Relaxed structures: IrPt2AgO6

In IrPt2AgO6, a fraction x of the Pt atoms was replaced by Pd. Every composition used one cell of 10 atoms with 2 of these sites, and the atoms and the lattice relaxed.

IrPt2AgO6 (R3), relaxed in optB86b-vdW (VASP):
{"group": "R3", "cell": {"a": 5.417, "c": 14.051}, "sites": [["Ag", "3a", 0, 0, 0.9786], ["Ir", "3a", 0, 0, 0.5159], ["O", "9b", 0.0035, 0.318, 0.1174], ["O", "9b", 0.071, 0.7082, 0.2733], ["Pt", "3a", 0, 0, 0.2032], ["Pt", "3a", 0, 0, 0.7199]]}

IrPt2AgO6 (R3), relaxed in MS1 (VASP):
{"group": "R3", "cell": {"a": 5.371, "c": 14.284}, "sites": [["Ag", "3a", 0, 0, 0.0191], ["Ir", "3a", 0, 0, 0.4834], ["O", "9b", 0.0031, 0.3209, 0.881], ["O", "9b", 0.0276, 0.6193, 0.0614], ["Pt", "3a", 0, 0, 0.2823], ["Pt", "3a", 0, 0, 0.7982]]}

IrPt2AgO6 (R3), relaxed in r2SCAN+D3(BJ)-ATM (our DFT code):
{"group": "R3", "cell": {"a": 5.364, "c": 14.065}, "sites": [["Ag", "3a", 0, 0, 0.0212], ["Ir", "3a", 0, 0, 0.4838], ["O", "9b", 0.0037, 0.3197, 0.8814], ["O", "9b", 0.0283, 0.6197, 0.0607], ["Pt", "3a", 0, 0, 0.2816], ["Pt", "3a", 0, 0, 0.7974]]}

IrPt2AgO6 (R3), relaxed in HSE06 (our DFT code):
{"group": "R3", "cell": {"a": 5.34, "c": 13.971}, "sites": [["Ag", "3a", 0, 0, 0.9748], ["Ir", "3a", 0, 0, 0.5153], ["O", "9b", 0.0241, 0.3381, 0.7871], ["O", "9b", 0.0815, 0.7202, 0.2733], ["Pt", "3a", 0, 0, 0.2027], ["Pt", "3a", 0, 0, 0.7158]]}

IrPt2AgO6 (R3), relaxed in HISS+SOC (our DFT code):
{"group": "R3", "cell": {"a": 5.322, "c": 13.823}, "sites": [["Ag", "3a", 0, 0, 0.9727], ["Ir", "3a", 0, 0, 0.5136], ["O", "9b", 0.0002, 0.3629, 0.4548], ["O", "9b", 0.0844, 0.724, 0.2743], ["Pt", "3a", 0, 0, 0.2024], ["Pt", "3a", 0, 0, 0.7136]]}

IrPdPtAgO6 (R3), relaxed in PBEsol (our DFT code) (doubtful: two programs disagree under PBEsol):
{"group": "R3", "cell": {"a": 5.326, "c": 14.138}, "sites": [["Ag", "3a", 0, 0, 0.0102], ["Ir", "3a", 0, 0, 0.4855], ["O", "9b", 0.0108, 0.3396, 0.5506], ["O", "9b", 0.0345, 0.7384, 0.3936], ["Pd", "3a", 0, 0, 0.7968], ["Pt", "3a", 0, 0, 0.2851]]}

IrPdPtAgO6 (R3), relaxed in optB86b-vdW (VASP):
{"group": "R3", "cell": {"a": 5.388, "c": 14.116}, "sites": [["Ag", "3a", 0, 0, 0.9873], ["Ir", "3a", 0, 0, 0.514], ["O", "9b", 0.0042, 0.3245, 0.1157], ["O", "9b", 0.071, 0.701, 0.2738], ["Pd", "3a", 0, 0, 0.2041], ["Pt", "3a", 0, 0, 0.7159]]}

IrPdPtAgO6 (R3), relaxed in MS1 (VASP):
{"group": "R3", "cell": {"a": 5.347, "c": 14.303}, "sites": [["Ag", "3a", 0, 0, 0.0132], ["Ir", "3a", 0, 0, 0.4847], ["O", "9b", 0.0019, 0.3258, 0.8825], ["O", "9b", 0.0335, 0.6247, 0.0605], ["Pd", "3a", 0, 0, 0.7977], ["Pt", "3a", 0, 0, 0.2854]]}

IrPdPtAgO6 (R3), relaxed in r2SCAN+D3(BJ)-ATM (our DFT code):
{"group": "R3", "cell": {"a": 5.342, "c": 14.107}, "sites": [["Ag", "3a", 0, 0, 0.0138], ["Ir", "3a", 0, 0, 0.4853], ["O", "9b", 0.0007, 0.3251, 0.8832], ["O", "9b", 0.0358, 0.6274, 0.0599], ["Pd", "3a", 0, 0, 0.7968], ["Pt", "3a", 0, 0, 0.2848]]}

IrPdPtAgO6 (R3), relaxed in HSE06 (our DFT code):
{"group": "R3", "cell": {"a": 5.313, "c": 14.039}, "sites": [["Ag", "3a", 0, 0, 0.0229], ["Ir", "3a", 0, 0, 0.4844], ["O", "9b", 0.0025, 0.3518, 0.5471], ["O", "9b", 0.0296, 0.6147, 0.06], ["Pd", "3a", 0, 0, 0.7971], ["Pt", "3a", 0, 0, 0.2846]]}

IrPdPtAgO6 (R3), relaxed in HISS+SOC (our DFT code):
{"group": "R3", "cell": {"a": 5.288, "c": 13.892}, "sites": [["Ag", "3a", 0, 0, 0.0257], ["Ir", "3a", 0, 0, 0.4859], ["O", "9b", 0.0261, 0.6087, 0.0592], ["O", "9b", 0.0281, 0.3346, 0.8789], ["Pd", "3a", 0, 0, 0.7977], ["Pt", "3a", 0, 0, 0.2865]]}

IrPd2AgO6 (R3), relaxed in optB86b-vdW (VASP):
{"group": "R3", "cell": {"a": 5.328, "c": 14.446}, "sites": [["Ag", "3a", 0, 0, 0.0082], ["Ir", "3a", 0, 0, 0.4836], ["O", "9b", 0.0193, 0.3389, 0.5497], ["O", "9b", 0.0277, 0.6279, 0.0623], ["Pd", "3a", 0, 0, 0.2829], ["Pd", "3a", 0, 0, 0.7995]]}

IrPd2AgO6 (R3), relaxed in MS1 (VASP):
{"group": "R3", "cell": {"a": 5.291, "c": 14.694}, "sites": [["Ag", "3a", 0, 0, 0.0086], ["Ir", "3a", 0, 0, 0.4823], ["O", "9b", 0.0138, 0.3382, 0.5478], ["O", "9b", 0.024, 0.6201, 0.0638], ["Pd", "3a", 0, 0, 0.2834], ["Pd", "3a", 0, 0, 0.8011]]}

IrPd2AgO6 (R3), relaxed in HSE06 (our DFT code):
{"group": "R3", "cell": {"a": 5.249, "c": 14.632}, "sites": [["Ag", "3a", 0, 0, 0.0146], ["Ir", "3a", 0, 0, 0.4812], ["O", "9b", 0.0082, 0.3389, 0.5463], ["O", "9b", 0.0188, 0.6064, 0.0644], ["Pd", "3a", 0, 0, 0.2805], ["Pd", "3a", 0, 0, 0.8016]]}

IrPd2AgO6 (R3), relaxed in HISS+SOC (our DFT code):
{"group": "R3", "cell": {"a": 5.205, "c": 15.323}, "sites": [["Ag", "3a", 0, 0, 0.0071], ["Ir", "3a", 0, 0, 0.4793], ["O", "9b", 0.0148, 0.6163, 0.0704], ["O", "9b", 0.0187, 0.3359, 0.5428], ["Pd", "3a", 0, 0, 0.2799], ["Pd", "3a", 0, 0, 0.8044]]}
